Relaxed structures: Mg3ZnSi2O8

In Mg3ZnSi2O8, every Si atom was replaced by Ge or Sn. Each began in the structure of Mg3ZnSi2O8, and the atoms and the lattice relaxed within its symmetry.

Mg3ZnGe2O8 (R-3m), held on the lattice of Mg3ZnSi2O8, relaxed in PBEsol (GPAW):
{"group": "R-3m", "cell": {"a": 5.761, "c": 13.947}, "sites": [["Ge", "6c", 0, 0, 0.1252], ["Mg", "9e", 0, 0.5, 0], ["O", "6c", 0, 0, 0.2521], ["O", "18h", 0.0009, 0.5004, 0.2515], ["Zn", "3b", 0, 0, 0.5]]}
